Relaxed structures: BeCo2Si

One point defect at a time was put into BeCo2Si: Be vacancy; Co-on-Be antisite. The perfect cell has 32 atoms. Its lattice was held, and the atoms relaxed.

BeCo2Si (Fm-3m), relaxed in PBEsol (GPAW):
{"group": "Fm-3m", "cell": {"a": 5.325}, "sites": [["Be", "4b", 0, 0, 0.5], ["Co", "8c", 0.25, 0.25, 0.25], ["Si", "4a", 0, 0, 0]]}

A neutral Be vacancy in BeCo2Si (Fm-3m), 32-atom cell, relaxed in PBEsol (GPAW):
{"group": "Fm-3m", "cell": {"a": 10.649}, "sites": [["Be", "4a", 0, 0, 0], ["Be", "24d", 0, 0.25, 0.25], ["Co", "32f", 0.1245, 0.1245, 0.1245], ["Co", "32f", 0.1254, 0.1254, 0.3746], ["Si", "8c", 0.25, 0.25, 0.25], ["Si", "24e", 0, 0, 0.2521]]}

A neutral Co-on-Be antisite in BeCo2Si (Fm-3m), 32-atom cell, spin-polarized, relaxed in PBEsol (GPAW):
{"group": "Fm-3m", "cell": {"a": 10.649}, "sites": [["Be", "4a", 0, 0, 0], ["Be", "24d", 0, 0.25, 0.25], ["Co", "4b", 0, 0, 0.5], ["Co", "32f", 0.1244, 0.1244, 0.1244], ["Co", "32f", 0.1274, 0.1274, 0.3726], ["Si", "8c", 0.25, 0.25, 0.25], ["Si", "24e", 0, 0, 0.2515]]}
